Relaxed structures from a DFT study of Si on Sb's site in AlSb (F-43m)

They can include metastable forms and reference structures, such as a clean host or a free molecule. Learned potentials proposed many of the starting structures, and made any amorphous part.

A periodic cell (Al27Sb26Si, charge -1), relaxed in r2SCAN+rVV10:
54
Lattice="9.2372 0 -9.2372 0 9.2372 -9.2372 9.2372 9.2372 0" pbc="T T T"
Al 15.399 15.402 -18.459
Al 12.204 12.192 -18.366
Al 9.37 9.359 -18.343
Sb 13.831 13.832 -16.967
Sb 16.962 16.966 -16.951
Si 10.779 10.799 -16.932
Al 12.189 9.354 -15.527
Al 9.344 12.193 -15.51
Al 9.229 6.175 -15.384
Al 6.172 9.231 -15.39
Al 15.373 12.319 -15.394
Al 12.32 15.372 -15.397
Sb 10.795 7.729 -13.88
Sb 7.716 10.796 -13.875
Sb 13.825 10.751 -13.889
Sb 10.749 13.833 -13.887
Sb 16.936 13.847 -13.857
Sb 13.852 16.932 -13.86
Al 9.236 3.083 -12.293
Al 12.306 6.167 -12.316
Al 3.087 9.231 -12.302
Al 9.233 9.234 -12.329
Al 15.398 9.262 -12.318
Al 6.161 12.315 -12.315
Al 12.321 12.322 -12.342
Al 9.258 15.4 -12.316
Al 15.396 15.391 -12.318
Sb 10.806 4.599 -10.752
Sb 7.7 7.696 -10.775
Sb 13.864 7.705 -10.78
Sb 4.603 10.797 -10.759
Sb 10.779 10.783 -10.786
Sb 13.857 13.849 -10.778
Sb 7.7 13.869 -10.777
Sb 10.761 16.964 -10.75
Sb 16.967 10.753 -10.747
Al 6.183 3.084 -9.241
Al 9.238 6.14 -9.24
Al 3.09 6.172 -9.246
Al 6.147 9.233 -9.243
Al 12.319 9.241 -9.238
Al 9.241 12.32 -9.237
Sb 7.724 4.601 -7.673
Sb 4.596 7.726 -7.682
Sb 10.779 7.695 -7.698
Sb 7.692 10.782 -7.699
Sb 13.866 10.784 -7.697
Sb 10.776 13.873 -7.697
Al 3.078 3.083 -6.159
Al 6.16 6.165 -6.171
Al 9.238 9.24 -6.158
Sb 4.62 4.629 -4.618
Sb 7.698 7.702 -4.613
Sb 10.778 10.781 -4.61

A periodic cell (Al64Sb63Si, charge -1), relaxed in r2SCAN+rVV10:
128
Lattice="-12.3163 0 12.3163 0 12.3163 12.3163 -12.3163 12.3163 0" pbc="T T T"
Al -6.152 3.077 3.082
Al -9.242 6.167 3.078
Al -12.323 9.256 3.087
Al -15.376 12.309 3.086
Sb -4.612 4.622 4.619
Sb -7.7 7.705 4.617
Sb -10.76 10.807 4.59
Sb -13.832 13.874 4.593
Al -9.249 9.254 6.144
Al -12.323 12.312 6.139
Al -15.386 15.386 6.147
Al -9.234 3.076 6.166
Al -12.315 6.153 6.161
Al -6.159 6.162 6.157
Sb -7.695 4.622 7.705
Sb -10.774 7.697 7.695
Sb -4.619 7.705 7.696
Sb -13.855 10.77 7.69
Sb -7.7 10.782 7.692
Sb -16.935 13.851 7.697
Sb -10.781 13.857 7.682
Sb -13.858 16.938 7.691
Al -9.246 6.148 9.249
Al -3.078 6.165 9.236
Al -12.32 9.231 9.235
Al -6.159 9.245 9.237
Al -15.398 12.306 9.234
Al -9.243 12.321 9.229
Al -18.486 15.384 9.247
Al -12.319 15.393 9.229
Al -6.158 15.394 9.236
Al -9.24 18.47 9.236
Al -12.316 3.079 9.261
Al -21.548 12.31 9.259
Sb -10.752 4.59 10.804
Sb -13.854 7.689 10.779
Sb -7.695 7.695 10.774
Sb -16.942 10.771 10.778
Sb -10.775 10.771 10.772
Sb -4.614 10.781 10.779
Sb -20.039 13.875 10.803
Sb -13.858 13.851 10.771
Sb -7.698 13.851 10.777
Sb -16.939 16.936 10.769
Sb -10.785 16.933 10.778
Sb -13.854 20.022 10.779
Al -15.372 3.079 12.316
Al -12.319 6.133 12.313
Al -15.398 9.231 12.312
Al -9.239 9.229 12.318
Al -21.549 9.255 12.313
Al -18.495 12.31 12.311
Al -12.318 12.31 12.312
Al -6.151 12.321 12.322
Al -15.402 15.391 12.311
Al -9.239 15.394 12.316
Al -18.485 18.46 12.321
Al -12.314 18.483 12.32
Al -6.158 18.469 12.318
Al -15.381 21.57 12.328
Al -24.506 12.439 12.445
Al -21.677 15.267 12.438
Sb -16.949 13.856 13.85
Sb -20.042 16.904 13.83
Sb -13.856 16.931 13.848
Sb -13.826 23.121 13.839
Sb -13.828 4.589 13.879
Sb -16.939 7.697 13.857
Sb -10.776 7.68 13.854
Sb -20.044 10.805 13.875
Sb -13.859 10.771 13.854
Sb -7.695 10.773 13.853
Sb -10.779 13.848 13.854
Si -23.094 13.859 13.855
Sb -4.604 13.856 13.861
Sb -7.701 16.932 13.863
Sb -16.933 20.012 13.851
Sb -10.778 20.029 13.857
Al -21.683 12.44 15.267
Al -24.512 15.266 15.272
Al -15.383 6.147 15.384
Al -12.313 9.229 15.39
Al -18.489 9.253 15.385
Al -15.402 12.319 15.388
Al -9.235 12.311 15.397
Al -18.498 15.395 15.394
Al -12.316 15.394 15.395
Al -21.551 18.448 15.395
Al -15.398 18.469 15.393
Al -18.475 21.546 15.395
Sb -13.857 7.694 16.934
Sb -16.94 10.781 16.932
Sb -10.778 10.771 16.937
Sb -20.047 13.834 16.901
Sb -13.855 13.85 16.934
Sb -7.694 13.851 16.939
Sb -23.118 16.905 16.903
Sb -16.939 16.926 16.93
Sb -10.77 16.931 16.936
Sb -20.018 20.005 16.932
Sb -13.853 20.004 16.931
Sb -16.932 23.085 16.932
Al -21.554 15.396 18.449
Al -15.394 9.244 18.472
Al -18.49 12.328 18.458
Al -12.31 12.32 18.482
Al -15.396 15.393 18.474
Al -24.625 18.462 18.46
Al -18.477 18.466 18.472
Al -21.553 21.547 18.476
Al -15.396 21.541 18.473
Al -18.472 24.621 18.477
Sb -13.853 10.78 20.019
Sb -16.935 13.851 20.013
Sb -10.771 13.856 20.029
Sb -20.02 16.927 20.01
Sb -13.852 16.926 20.018
Sb -23.098 20.013 20.016
Sb -16.936 20.003 20.014
Sb -20.017 23.087 20.02
Al -15.38 12.328 21.569
Al -15.394 18.467 21.556
Al -18.477 21.543 21.555
Al -24.621 21.57 21.569
Sb -13.824 13.833 23.125
Sb -16.932 16.927 23.098
Sb -20.019 20.006 23.097
Sb -23.111 23.122 23.125

A periodic cell (Al27Sb26Si, charge -1), relaxed in HSE06:
54
Lattice="9.2372 0 -9.2372 0 9.2372 -9.2372 9.2372 9.2372 0" pbc="T T T"
Al 15.399 15.402 -18.459
Al 12.204 12.192 -18.366
Al 9.37 9.359 -18.343
Sb 13.831 13.832 -16.967
Sb 16.962 16.966 -16.951
Si 10.779 10.799 -16.932
Al 12.189 9.354 -15.527
Al 9.344 12.193 -15.51
Al 9.229 6.175 -15.384
Al 6.172 9.231 -15.39
Al 15.373 12.319 -15.394
Al 12.32 15.372 -15.397
Sb 10.795 7.729 -13.88
Sb 7.716 10.796 -13.875
Sb 13.825 10.751 -13.889
Sb 10.749 13.833 -13.887
Sb 16.936 13.847 -13.857
Sb 13.852 16.932 -13.86
Al 9.236 3.083 -12.293
Al 12.306 6.167 -12.316
Al 3.087 9.231 -12.302
Al 9.233 9.234 -12.329
Al 15.398 9.262 -12.318
Al 6.161 12.315 -12.315
Al 12.321 12.322 -12.342
Al 9.258 15.4 -12.316
Al 15.396 15.391 -12.318
Sb 10.806 4.599 -10.752
Sb 7.7 7.696 -10.775
Sb 13.864 7.705 -10.78
Sb 4.603 10.797 -10.759
Sb 10.779 10.783 -10.786
Sb 13.857 13.849 -10.778
Sb 7.7 13.869 -10.777
Sb 10.761 16.964 -10.75
Sb 16.967 10.753 -10.747
Al 6.183 3.084 -9.241
Al 9.238 6.14 -9.24
Al 3.09 6.172 -9.246
Al 6.147 9.233 -9.243
Al 12.319 9.241 -9.238
Al 9.241 12.32 -9.237
Sb 7.724 4.601 -7.673
Sb 4.596 7.726 -7.682
Sb 10.779 7.695 -7.698
Sb 7.692 10.782 -7.699
Sb 13.866 10.784 -7.697
Sb 10.776 13.873 -7.697
Al 3.078 3.083 -6.159
Al 6.16 6.165 -6.171
Al 9.238 9.24 -6.158
Sb 4.62 4.629 -4.618
Sb 7.698 7.702 -4.613
Sb 10.778 10.781 -4.61

A periodic cell (Al27Sb26Si, net moment 1 μB), relaxed in HSE06:
54
Lattice="9.2372 0 -9.2372 0 9.2372 -9.2372 9.2372 9.2372 0" pbc="T T T"
Al 9.359 9.357 -18.357
Al 12.194 12.202 -18.368
Sb 13.825 13.822 -16.97
Sb 16.956 16.955 -16.956
Si 10.773 10.778 -16.942
Al 12.185 9.355 -15.53
Al 9.346 12.202 -15.522
Al 9.228 6.177 -15.391
Al 6.17 9.238 -15.394
Al 15.37 12.323 -15.397
Al 12.318 15.377 -15.4
Sb 10.79 7.719 -13.882
Sb 13.821 10.739 -13.897
Sb 7.718 10.791 -13.882
Sb 10.747 13.822 -13.892
Sb 16.932 13.842 -13.861
Sb 13.851 16.926 -13.864
Al 9.232 3.089 -12.298
Al 12.305 6.173 -12.319
Al 3.084 9.236 -12.306
Al 9.233 9.243 -12.332
Al 15.394 9.264 -12.324
Al 12.321 12.323 -12.349
Al 9.253 15.402 -12.323
Al 15.395 15.396 -12.321
Sb 10.801 4.595 -10.756
Sb 7.698 7.693 -10.779
Sb 13.861 7.699 -10.782
Sb 16.962 10.746 -10.754
Sb 4.596 10.79 -10.759
Sb 10.78 10.778 -10.789
Sb 13.854 13.842 -10.783
Sb 7.699 13.858 -10.78
Sb 10.759 16.953 -10.759
Al 6.18 3.089 -9.246
Al 3.088 6.176 -9.25
Al 9.237 6.151 -9.242
Al 15.394 6.165 -9.228
Al 6.147 9.242 -9.244
Al 12.318 9.248 -9.24
Al 9.242 12.323 -9.238
Sb 7.723 4.595 -7.679
Sb 4.596 7.719 -7.687
Sb 10.781 7.691 -7.7
Sb 7.692 10.777 -7.699
Sb 13.866 10.779 -7.7
Sb 10.779 13.865 -7.699
Al 3.08 3.087 -6.16
Al 6.16 6.172 -6.173
Al 9.242 9.247 -6.16
Sb 4.621 4.624 -4.62
Sb 7.698 7.697 -4.619
Sb 10.779 10.777 -4.611
Al 6.159 3.082 -3.081

A periodic cell (Al27Sb26Si, charge -1), relaxed in DD-RSH-CAM:
54
Lattice="9.2372 0 -9.2372 0 9.2372 -9.2372 9.2372 9.2372 0" pbc="T T T"
Al 15.399 15.402 -18.459
Al 12.204 12.192 -18.366
Al 9.37 9.359 -18.343
Sb 13.831 13.832 -16.967
Sb 16.962 16.966 -16.951
Si 10.779 10.799 -16.932
Al 12.189 9.354 -15.527
Al 9.344 12.193 -15.51
Al 9.229 6.175 -15.384
Al 6.172 9.231 -15.39
Al 15.373 12.319 -15.394
Al 12.32 15.372 -15.397
Sb 10.795 7.729 -13.88
Sb 7.716 10.796 -13.875
Sb 13.825 10.751 -13.889
Sb 10.749 13.833 -13.887
Sb 16.936 13.847 -13.857
Sb 13.852 16.932 -13.86
Al 9.236 3.083 -12.293
Al 12.306 6.167 -12.316
Al 3.087 9.231 -12.302
Al 9.233 9.234 -12.329
Al 15.398 9.262 -12.318
Al 6.161 12.315 -12.315
Al 12.321 12.322 -12.342
Al 9.258 15.4 -12.316
Al 15.396 15.391 -12.318
Sb 10.806 4.599 -10.752
Sb 7.7 7.696 -10.775
Sb 13.864 7.705 -10.78
Sb 4.603 10.797 -10.759
Sb 10.779 10.783 -10.786
Sb 13.857 13.849 -10.778
Sb 7.7 13.869 -10.777
Sb 10.761 16.964 -10.75
Sb 16.967 10.753 -10.747
Al 6.183 3.084 -9.241
Al 9.238 6.14 -9.24
Al 3.09 6.172 -9.246
Al 6.147 9.233 -9.243
Al 12.319 9.241 -9.238
Al 9.241 12.32 -9.237
Sb 7.724 4.601 -7.673
Sb 4.596 7.726 -7.682
Sb 10.779 7.695 -7.698
Sb 7.692 10.782 -7.699
Sb 13.866 10.784 -7.697
Sb 10.776 13.873 -7.697
Al 3.078 3.083 -6.159
Al 6.16 6.165 -6.171
Al 9.238 9.24 -6.158
Sb 4.62 4.629 -4.618
Sb 7.698 7.702 -4.613
Sb 10.778 10.781 -4.61

A periodic cell (Al27Sb26Si, net moment 1 μB), relaxed in DD-RSH-CAM:
54
Lattice="9.2372 0 -9.2372 0 9.2372 -9.2372 9.2372 9.2372 0" pbc="T T T"
Al 9.359 9.357 -18.357
Al 12.194 12.202 -18.368
Sb 13.825 13.822 -16.97
Sb 16.956 16.955 -16.956
Si 10.773 10.778 -16.942
Al 12.185 9.355 -15.53
Al 9.346 12.202 -15.522
Al 9.228 6.177 -15.391
Al 6.17 9.238 -15.394
Al 15.37 12.323 -15.397
Al 12.318 15.377 -15.4
Sb 10.79 7.719 -13.882
Sb 13.821 10.739 -13.897
Sb 7.718 10.791 -13.882
Sb 10.747 13.822 -13.892
Sb 16.932 13.842 -13.861
Sb 13.851 16.926 -13.864
Al 9.232 3.089 -12.298
Al 12.305 6.173 -12.319
Al 3.084 9.236 -12.306
Al 9.233 9.243 -12.332
Al 15.394 9.264 -12.324
Al 12.321 12.323 -12.349
Al 9.253 15.402 -12.323
Al 15.395 15.396 -12.321
Sb 10.801 4.595 -10.756
Sb 7.698 7.693 -10.779
Sb 13.861 7.699 -10.782
Sb 16.962 10.746 -10.754
Sb 4.596 10.79 -10.759
Sb 10.78 10.778 -10.789
Sb 13.854 13.842 -10.783
Sb 7.699 13.858 -10.78
Sb 10.759 16.953 -10.759
Al 6.18 3.089 -9.246
Al 3.088 6.176 -9.25
Al 9.237 6.151 -9.242
Al 15.394 6.165 -9.228
Al 6.147 9.242 -9.244
Al 12.318 9.248 -9.24
Al 9.242 12.323 -9.238
Sb 7.723 4.595 -7.679
Sb 4.596 7.719 -7.687
Sb 10.781 7.691 -7.7
Sb 7.692 10.777 -7.699
Sb 13.866 10.779 -7.7
Sb 10.779 13.865 -7.699
Al 3.08 3.087 -6.16
Al 6.16 6.172 -6.173
Al 9.242 9.247 -6.16
Sb 4.621 4.624 -4.62
Sb 7.698 7.697 -4.619
Sb 10.779 10.777 -4.611
Al 6.159 3.082 -3.081
